Relaxed structures: Ge3SiO8

In Ge3SiO8, every Si atom was replaced by Ti, Sn or Hf. Each began in the structure of Ge3SiO8, and the atoms and the lattice relaxed within its symmetry.

Ge3SiO8 (P2/m), relaxed in PBEsol (VASP):
{"group": "P2/m", "cell": {"a": 4.364, "b": 2.836, "c": 8.75, "beta": 90.36}, "sites": [["Ge", "1e", 0.5, 0.5, 0], ["Ge", "2m", 0.0009, 0, 0.2573], ["O", "2m", 0.3047, 0, 0.0986], ["O", "2m", 0.3147, 0, 0.5911], ["O", "2n", 0.1922, 0.5, 0.8421], ["O", "2n", 0.206, 0.5, 0.3556], ["Si", "1h", 0.5, 0.5, 0.5]]}

Ge3TiO8 (P2/m), relaxed in PBEsol (VASP):
{"group": "P2/m", "cell": {"a": 4.48, "b": 2.891, "c": 8.963, "beta": 90.08}, "sites": [["Ge", "1e", 0.5, 0.5, 0], ["Ge", "2m", 0.0005, 0, 0.755], ["O", "2m", 0.2982, 0, 0.3996], ["O", "2m", 0.3098, 0, 0.9032], ["O", "2n", 0.192, 0.5, 0.6589], ["O", "2n", 0.1923, 0.5, 0.1485], ["Ti", "1h", 0.5, 0.5, 0.5]]}

Ge3SnO8 (P2/m), relaxed in PBEsol (VASP):
{"group": "P2/m", "cell": {"a": 4.5, "b": 2.975, "c": 9.052, "beta": 90.33}, "sites": [["Ge", "1e", 0.5, 0.5, 0], ["Ge", "2m", 0.0004, 0, 0.2385], ["O", "2m", 0.2869, 0, 0.393], ["O", "2m", 0.3082, 0, 0.906], ["O", "2n", 0.1849, 0.5, 0.6679], ["O", "2n", 0.1958, 0.5, 0.1455], ["Sn", "1h", 0.5, 0.5, 0.5]]}

Ge3HfO8 (P2/m), relaxed in PBEsol (VASP):
{"group": "P2/m", "cell": {"a": 4.52, "b": 2.971, "c": 9.074, "beta": 90.3}, "sites": [["Ge", "1e", 0.5, 0.5, 0], ["Ge", "2m", 0.0003, 0, 0.2372], ["Hf", "1h", 0.5, 0.5, 0.5], ["O", "2m", 0.2859, 0, 0.3917], ["O", "2m", 0.3114, 0, 0.9048], ["O", "2n", 0.1871, 0.5, 0.6682], ["O", "2n", 0.1932, 0.5, 0.1431]]}

Ge3TiO8 (P2/m), held on the lattice of Ge3SiO8, relaxed in PBEsol (VASP):
{"group": "P2/m", "cell": {"a": 4.364, "b": 2.836, "c": 8.75, "beta": 90.36}, "sites": [["Ge", "1e", 0.5, 0.5, 0], ["Ge", "2m", 0.0008, 0, 0.2447], ["O", "2m", 0.294, 0, 0.6011], ["O", "2m", 0.3081, 0, 0.0978], ["O", "2n", 0.1941, 0.5, 0.8526], ["O", "2n", 0.1952, 0.5, 0.3412], ["Ti", "1h", 0.5, 0.5, 0.5]]}
